Crystal record: TaZn8 (I4/mmm)

The starting structure is a calculated one from the Alexandria database (agm002360547).

Structure relaxed by r2SCAN in our DFT code. Relaxed separately: PBEsol (our DFT code) and the machine-learned potential PET-OMat-S.

Computing times, on virtual CPUs of a shared AMD EPYC server
Method | k-points | One run
r2SCAN (our DFT code) | 9×9×9 | 65 s on 1 CPU
r2SCAN (VASP) | 9×9×9 | not given
PBEsol (our DFT code) | 9×9×9 | 41 s on 1 CPU
r2SCAN+rVV10+SOC (our DFT code) | 9×9×9 | 82 s on 2 CPUs
HSE06 (our DFT code) | 9×9×9 | 89 s on 16 CPUs
HISS (our DFT code) | 9×9×9 | 68 s on 16 CPUs
PET-OMat-S | n/a | under 1 s on 1 CPU
One run is the wall time to compute the 9-atom cell from scratch, at fixed geometry with those k-points, plus any analysis of its bands, orbitals and charges, which differs between methods.

The density of states is a broadened average over interpolated bands, and can be 20% or more from the value at the Fermi level itself.

Property | r2SCAN | PBEsol | PET-OMat-S
Formation energy (eV/atom) | 0.041 | 0.038 | 0.032
Volume per atom (Å³) | 14.41 | 14.21 | 15.10
Bulk modulus (GPa) | n/a | 115 | 88
Density of states at E_F (states/eV per atom) | 0.38 | 0.39 | n/a
Shear modulus (GPa) | n/a | 49 | 22
Debye temperature from elasticity (K) | n/a | 318 | 216
Highest phonon at Γ (cm⁻¹) | n/a | 197 | 181

It has no band gap in r2SCAN, and the states at the Fermi level are mainly Ta d and Zn p. It has none in HSE06 or HISS either.

At 0 K, PBEsol finds no imaginary vibration at the zone centre. In r2SCAN it is unstable against its elements.

data_TaZn8
_symmetry_space_group_name_H-M 'I4/mmm'
_symmetry_Int_Tables_number 139
_cell_length_a 8.205
_cell_length_b 8.205
_cell_length_c 3.852
_cell_angle_alpha 90
_cell_angle_beta 90
_cell_angle_gamma 90
loop_
_atom_site_label
_atom_site_fract_x
_atom_site_fract_y
_atom_site_fract_z
Zn1 0.3263 0.3263 0
Zn2 0 0.3378 0
Ta1 0 0 0